Tetragonal Y2RuZnC from first principles

The starting structure is a calculated one from the Alexandria database (agm001620233).

The geometry is from r2SCAN (our DFT code, 500 eV cutoff) under symmetry constraints. Values from the hybrid HSE06 (our DFT code), PBEsol (our DFT code) and the machine-learned potential PET-OMat-S follow a separate relaxation.

Computing times, on virtual CPUs of a shared AMD EPYC server
Method | k-points | One run
r2SCAN (our DFT code) | 8×8×10 | 39 s on 1 CPU
r2SCAN (VASP) | 8×8×10 | not given
PBEsol (our DFT code) | 8×8×10 | 23 s on 1 CPU
r2SCAN+rVV10+SOC (our DFT code) | 8×8×10 | 82 s on 1 CPU
HSE06 (our DFT code) | 7×7×8 | 55 s on 4 CPUs
PET-OMat-S | n/a | under 1 s on 1 CPU
PBEsol+DMFT (w2dynamics) | 10×8×8 | not given
One run is the wall time to compute the 5-atom cell from scratch, at fixed geometry with those k-points, plus any analysis of its bands, orbitals and charges, which differs between methods. DMFT's k-points and times are for primitive cells, which can have fewer atoms, and one run covers its bands and all the iterations of its loop.

A machine-learned potential finds that this structure, once disturbed, distorts and gains at least 16 meV per atom. The formation energy's elemental references include diamond-cubic C. HSE06 tends to make a metal's bands too wide and its moments too large, so a GGA is often nearer to measurement. The density of states is a broadened average over interpolated bands, and can be 20% or more from the value at the Fermi level itself.

Property | r2SCAN | HSE06 | PBEsol | PET-OMat-S
Formation energy (eV/atom) | −0.509 | −0.520 | −0.411 | −0.440
Volume per atom (Å³) | 18.98 | 18.87 | 18.45 | 19.11
Bulk modulus (GPa) | n/a | 117 | 119 | 106
Density of states at E_F (states/eV per atom) | 0.27 | 0.22 | 0.32 | n/a
Shear modulus (GPa) | n/a | 69 | 66 | 57
Debye temperature from elasticity (K) | n/a | 413 | 402 | 376
Highest phonon at Γ (cm⁻¹) | n/a | 696 | 731 | 700

It has no band gap in r2SCAN, and the states at the Fermi level are mainly Y d and Ru d. It has none in HSE06 either. Dynamical mean-field theory (PBEsol+DMFT in w2dynamics; U = 4.7 eV and J = 0.62 eV on Ru d) describes the paramagnet at 600 K. Such results depend on U and J. The paramagnet is a Fermi liquid. It has a mass enhancement of 1.0 and no large unscreened d moment.

At 0 K, PBEsol finds no imaginary vibration at the zone centre, though PET-OMat-S finds it unstable, with imaginary vibration in a supercell of 80 atoms (down to 54i cm⁻¹).

The crystal is tetragonal (P4/mmm). Its primitive cell in POSCAR format:
Y2RuZnC
1.0
0 0 4.9519
-4.9519 0 0
0 -3.87 0
C Zn Y Ru
1 1 2 1
Direct
0 0 0.5
0.5 0.5 0
0 0.5 0.5
0.5 0 0.5
0 0 0